Relaxed structures: GaS

In GaS, one S atom in 16 was replaced by Cl or As. All runs used one cell of 32 atoms, in which the atoms and the lattice relaxed.

Cl substituting for S in GaS (P63/mmc), 1 in 16, relaxed in r2SCAN+D3(BJ) (VASP):
{"group": "P3m1", "cell": {"a": 7.16, "c": 15.518}, "sites": [["Cl", "1a", 0, 0, 0.6062], ["Ga", "1a", 0, 0, 0.1706], ["Ga", "1a", 0, 0, 0.3275], ["Ga", "1c", "2/3", "1/3", 0.6702], ["Ga", "1c", "2/3", "1/3", 0.8276], ["Ga", "3d", 0.0004, 0.5002, 0.171], ["Ga", "3d", 0.0005, 0.5003, 0.3277], ["Ga", "3d", 0.168, 0.336, 0.8303], ["Ga", "3d", 0.1885, 0.377, 0.6763], ["S", "1a", 0, 0, 0.8978], ["S", "1c", "2/3", "1/3", 0.1024], ["S", "1c", "2/3", "1/3", 0.3962], ["S", "3d", 0.1665, 0.3329, 0.3967], ["S", "3d", 0.1667, 0.3335, 0.1019], ["S", "3d", 0.5013, 0.0025, 0.8981], ["S", "3d", 0.502, 0.004, 0.5984]]}

Cl substituting for S in GaS (P63/mmc), 1 in 16, relaxed in PBE+D3(BJ) (GPAW):
{"group": "P3m1", "cell": {"a": 7.223, "c": 15.474}, "sites": [["Cl", "1a", 0, 0, 0.6065], ["Ga", "1a", 0, 0, 0.1696], ["Ga", "1a", 0, 0, 0.3284], ["Ga", "1c", "2/3", "1/3", 0.6693], ["Ga", "1c", "2/3", "1/3", 0.8286], ["Ga", "3d", 0.0003, 0.5002, 0.17], ["Ga", "3d", 0.0005, 0.5003, 0.3286], ["Ga", "3d", 0.1681, 0.3362, 0.8312], ["Ga", "3d", 0.1884, 0.3767, 0.6752], ["S", "1a", 0, 0, 0.9005], ["S", "1c", "2/3", "1/3", 0.0993], ["S", "1c", "2/3", "1/3", 0.3993], ["S", "3d", 0.1665, 0.3329, 0.3997], ["S", "3d", 0.1667, 0.3334, 0.0988], ["S", "3d", 0.5013, 0.0026, 0.9011], ["S", "3d", 0.5022, 0.0044, 0.5949]]}

As substituting for S in GaS (P63/mmc), 1 in 16, spin-polarized, relaxed in r2SCAN+D3(BJ) (VASP):
{"group": "P3m1", "cell": {"a": 7.218, "c": 15.307}, "sites": [["As", "1a", 0, 0, 0.597], ["Ga", "1a", 0, 0, 0.1709], ["Ga", "1a", 0, 0, 0.3299], ["Ga", "1c", "2/3", "1/3", 0.6696], ["Ga", "1c", "2/3", "1/3", 0.8286], ["Ga", "3d", 0.0001, 0.5001, 0.1715], ["Ga", "3d", 0.1676, 0.3352, 0.6685], ["Ga", "3d", 0.168, 0.336, 0.8285], ["Ga", "3d", 0.5001, 0.0002, 0.3307], ["S", "1a", 0, 0, 0.8955], ["S", "1c", "2/3", "1/3", 0.1029], ["S", "1c", "2/3", "1/3", 0.3994], ["S", "3d", 0.0008, 0.5004, 0.6027], ["S", "3d", 0.1663, 0.3326, 0.3992], ["S", "3d", 0.1668, 0.3336, 0.1026], ["S", "3d", 0.5004, 0.0008, 0.8983]]}

As substituting for S in GaS (P63/mmc), 1 in 16, spin-polarized, relaxed in PBE+D3(BJ) (GPAW):
{"group": "P3m1", "cell": {"a": 7.281, "c": 15.22}, "sites": [["As", "1a", 0, 0, 0.5884], ["Ga", "1a", 0, 0, 0.1697], ["Ga", "1a", 0, 0, 0.3308], ["Ga", "1c", "2/3", "1/3", 0.6688], ["Ga", "1c", "2/3", "1/3", 0.8301], ["Ga", "3d", 0.1647, 0.3293, 0.6672], ["Ga", "3d", 0.1677, 0.3354, 0.8296], ["Ga", "3d", 0.5, 0, 0.1703], ["Ga", "3d", 0.5001, 0.0002, 0.332], ["S", "1a", 0, 0, 0.8996], ["S", "1c", "2/3", "1/3", 0.0994], ["S", "1c", "2/3", "1/3", 0.4029], ["S", "3d", 0.001, 0.5005, 0.6006], ["S", "3d", 0.1662, 0.3323, 0.4026], ["S", "3d", 0.1668, 0.3337, 0.0993], ["S", "3d", 0.5004, 0.0007, 0.9019]]}
